Relaxed structures: InGa4As5

In InGa4As5, every In atom was replaced by Al or Sb. Each began in the structure of InGa4As5, and the atoms and the lattice relaxed within its symmetry.

SbGa4As5 (R3m), unstable to distortion according to a learned potential, relaxed in PBEsol:
{"group": "R3m", "cell": {"a": 3.998, "c": 53.133}, "sites": [["As", "3a", 0, 0, 0.1455], ["As", "3a", 0, 0, 0.3554], ["As", "3a", 0, 0, 0.5409], ["As", "3a", 0, 0, 0.7505], ["As", "3a", 0, 0, 0.9599], ["Ga", "3a", 0, 0, 0.0071], ["Ga", "3a", 0, 0, 0.1922], ["Ga", "3a", 0, 0, 0.4021], ["Ga", "3a", 0, 0, 0.7972], ["Sb", "3a", 0, 0, 0.5992]]}
